Crystal record: CsBeF3 (P212121)

The starting structure is a calculated one from the Materials Cloud three-dimensional crystals database, as copied in the data set Massive Atomic Diversity.

Method
PBEsol: plane-wave DFT (our DFT code), gave the structure
HSE06: hybrid DFT (our DFT code), at the PBEsol geometry
HISS+SOC: hybrid DFT (our DFT code), at the PBEsol geometry
r2SCAN: meta-GGA DFT (GPAW), at the PBEsol geometry

Computing times, on virtual CPUs of a shared AMD EPYC server
Method | k-points | One run
PBEsol (our DFT code) | 5×4×2 | 64 s on 1 CPU
r2SCAN-L (VASP) | 5×4×2 | not given
r2SCAN (GPAW) | 5×4×2 | not given
HSE06 (our DFT code) | 3×2×1 | 48 s on 1 CPU
HISS+SOC (our DFT code) | 3×2×1 | 3.5 min on 2 CPUs
One run is the wall time to compute the 20-atom cell from scratch, at fixed geometry with those k-points, plus any analysis of its bands, orbitals and charges, which differs between methods.

HISS is a doubly range-separated hybrid on PBE, with exact exchange only at middle range.

Structure
The crystal is orthorhombic, P212121 (No. 19), with a = 4.778 Å, b = 5.987 Å, c = 12.932 Å. Its sites are Be 4a (0.310, 0.214, 0.0681); F 4a (0.633, 0.229, 0.0333), 4a (0.259, 0.391, 0.1503), 4a (0.246, 0.025, 0.6016); Cs 4a (0.239, 0.195, 0.3571). Cs has 7 F at 2.92 to 3.32 Å; Be has 4 F at 1.52 to 1.61 Å.

Properties
Band gap (eV): PBEsol gives 6.83, HSE06 gives 8.92, HISS+SOC gives 9.92, r2SCAN gives 7.63
Formation energy (eV/atom): PBEsol gives −3.154
Volume per atom (Å³): PBEsol gives 18.49
Bulk modulus (GPa): PBEsol gives 16
Harmonic-mean electron mass (m_e): PBEsol gives 0.517, r2SCAN gives 0.526
Shear modulus (GPa): PBEsol gives 7
Debye temperature from elasticity (K): PBEsol gives 182
Highest TO phonon at Γ (cm⁻¹): PBEsol gives 906

In PBEsol the gap is indirect; the valence edge is mainly F p.

Stability
At 0 K, PBEsol finds no imaginary vibration at the zone centre. The machine-learned potential PET-MAD-S 1.6 relaxes the crystal into a higher symmetry, or very nearly so.